Relaxed structures: Cs2Te3

One point defect at a time was put into Cs2Te3: Te vacancy (5-fold site); Te vacancy (7-fold site). The perfect cell has 30 atoms. Its lattice was held, and the atoms relaxed.

Cs2Te3 (Cc), relaxed in PBE (VASP):
{"group": "Cc", "cell": {"a": 8.638, "b": 12.559, "c": 8.739, "beta": 90.0}, "sites": [["Cs", "4a", 0, 0.0901, 0.368], ["Cs", "4a", 0.0003, 0.4142, 0.1511], ["Te", "4a", 0.2463, 0.331, 0.5054], ["Te", "4a", 0.2534, 0.1681, 0.0043], ["Te", "4a", 0.4999, 0.284, 0.3103]]}

A neutral Te vacancy (5-fold site) in Cs2Te3 (Cc), 30-atom cell, relaxed in PBE (VASP):
29
Lattice="4.3191 -6.2796 8.739 4.3191 6.2796 8.739 -8.6383 0 8.739" pbc="T T T"
Cs 0.07 1.092 3.164
Te 2.087 -2.196 4.361
Te 0.378 3.036 6.509
Cs 0.016 -1.201 7.571
Te 1.964 2.182 8.696
Te 2.146 -4.149 8.993
Te -3.069 2.152 9.12
Cs 4.345 -1.207 9.951
Cs -4.324 -1.295 10.167
Te 0.233 -2.9 11.217
Te 4.221 3.554 11.416
Te -4.305 3.342 11.711
Cs -0.077 1.065 11.986
Te 2.253 -2.045 13.049
Te -2.06 -2.075 13.059
Te 2.052 4.175 13.14
Te -2.141 4.205 13.299
Te 6.405 -1.884 13.388
Cs 0.038 -5.128 14.256
Cs -4.3 0.836 14.52
Cs 4.318 1.183 14.507
Te -0.084 2.731 15.818
Cs -0.037 -1.039 16.126
Cs -4.272 5.29 16.496
Te 2.148 2.071 17.447
Te -2.249 2.069 17.542
Te -1.558 -4.264 17.651
Cs 4.324 -0.956 18.759
Cs 0.117 1.201 20.701

A neutral Te vacancy (7-fold site) in Cs2Te3 (Cc), 30-atom cell, relaxed in PBE (VASP):
29
Lattice="4.3191 -6.2796 8.739 4.3191 6.2796 8.739 -8.6383 0 8.739" pbc="T T T"
Cs -0.129 1.114 3.293
Te 2.104 -2.153 4.326
Te -0.175 2.683 7.061
Cs 0.063 -1.219 7.603
Te 2.514 -4.14 8.679
Te 2.058 2.135 8.722
Te -2.296 2.095 8.863
Cs 4.195 -0.988 10.02
Cs -4.245 -1.187 10.108
Te 4.215 3.643 11.364
Te 0.097 -2.727 11.499
Cs 0.009 1.124 11.966
Te 6.409 -2.179 13.026
Te -2.155 -2.163 13.174
Te -2.043 4.174 13.181
Te 2.074 4.182 13.166
Te 2.204 -2.061 13.273
Cs -4.358 0.98 14.449
Cs 4.391 1.145 14.431
Cs -0.061 -5.193 14.463
Te -3.859 -3.482 15.758
Te -0.028 2.697 15.793
Cs -4.43 5.144 16.193
Cs -0.144 -1.136 16.41
Te 2.143 2.077 17.513
Te -2.226 2.181 17.522
Cs 4.357 -1.007 18.754
Te 0.11 -2.726 20.254
Cs -0.028 1.151 20.802
